Relaxed structures: NiSb

Biaxial strain was applied to NiSb in the (0001) plane. Positive strain is tensile. The atoms and the rest of the lattice relaxed, so that the only stress is the imposed one.

NiSb (P63/mmc), -1.5% biaxial strain in the (0001) plane, relaxed in PBE (VASP):
{"group": "P6_3/mmc", "cell": {"a": 3.91, "c": 5.228}, "sites": [["Ni", "2a", 0, 0, 0], ["Sb", "2c", "1/3", "2/3", 0.25]]}

NiSb (P63/mmc), -0.75% biaxial strain in the (0001) plane, relaxed in PBE (VASP):
{"group": "P6_3/mmc", "cell": {"a": 3.94, "c": 5.195}, "sites": [["Ni", "2a", 0, 0, 0], ["Sb", "2c", "1/3", "2/3", 0.25]]}

NiSb (P63/mmc), +0.75% biaxial strain in the (0001) plane, relaxed in PBE (VASP):
{"group": "P6_3/mmc", "cell": {"a": 3.999, "c": 5.128}, "sites": [["Ni", "2a", 0, 0, 0], ["Sb", "2c", "1/3", "2/3", 0.25]]}

NiSb (P63/mmc), +1.5% biaxial strain in the (0001) plane, relaxed in PBE (VASP):
{"group": "P6_3/mmc", "cell": {"a": 4.029, "c": 5.097}, "sites": [["Ni", "2a", 0, 0, 0], ["Sb", "2c", "1/3", "2/3", 0.25]]}

NiSb (P63/mmc), +1.5% biaxial strain in the (0001) plane, other dimensions held, relaxed in PBE (VASP):
{"group": "P6_3/mmc", "cell": {"a": 4.029, "c": 5.161}, "sites": [["Ni", "2a", 0, 0, 0], ["Sb", "2c", "1/3", "2/3", 0.25]]}
